Relaxed structures: Ba2LaNbO6

Biaxial strain was applied to Ba2LaNbO6 in the (100) plane. Positive strain is tensile. The atoms and the rest of the lattice relaxed, so that the only stress is the imposed one.

Ba2LaNbO6 (C2/m), -1% biaxial strain in the (100) plane, relaxed in PBEsol (VASP):
{"group": "C2/m", "cell": {"a": 10.467, "b": 5.994, "c": 6.083, "beta": 124.46}, "sites": [["Ba", "4i", 0.2474, 0, 0.2392], ["La", "2c", 0, 0, 0.5], ["Nb", "2b", 0, 0.5, 0], ["O", "4i", 0.2262, 0.5, 0.2972], ["O", "8j", 0.041, 0.267, 0.8147]]}

Ba2LaNbO6 (C2/m), -2% biaxial strain in the (100) plane, relaxed in PBEsol (VASP):
{"group": "C2/m", "cell": {"a": 10.464, "b": 5.933, "c": 6.022, "beta": 123.77}, "sites": [["Ba", "4i", 0.2471, 0, 0.2379], ["La", "2c", 0, 0, 0.5], ["Nb", "2b", 0, 0.5, 0], ["O", "4i", 0.2254, 0.5, 0.2958], ["O", "8j", 0.0424, 0.2662, 0.8155]]}

Ba2LaNbO6 (C2/m), -3% biaxial strain in the (100) plane, relaxed in PBEsol (VASP):
{"group": "C2/m", "cell": {"a": 10.463, "b": 5.873, "c": 5.961, "beta": 123.0}, "sites": [["Ba", "4i", 0.2466, 0, 0.2364], ["La", "2c", 0, 0, 0.5], ["Nb", "2b", 0, 0.5, 0], ["O", "4i", 0.2243, 0.5, 0.2944], ["O", "8j", 0.0441, 0.2653, 0.8167]]}

Ba2LaNbO6 (C2/m), -3% biaxial strain in the (100) plane, other dimensions held, relaxed in PBEsol (VASP):
{"group": "C2/m", "cell": {"a": 10.37, "b": 5.873, "c": 5.96, "beta": 124.29}, "sites": [["Ba", "4i", 0.2484, 0, 0.2404], ["La", "2c", 0, 0, 0.5], ["Nb", "2b", 0, 0.5, 0], ["O", "4i", 0.2266, 0.5, 0.3004], ["O", "8j", 0.0435, 0.266, 0.8165]]}
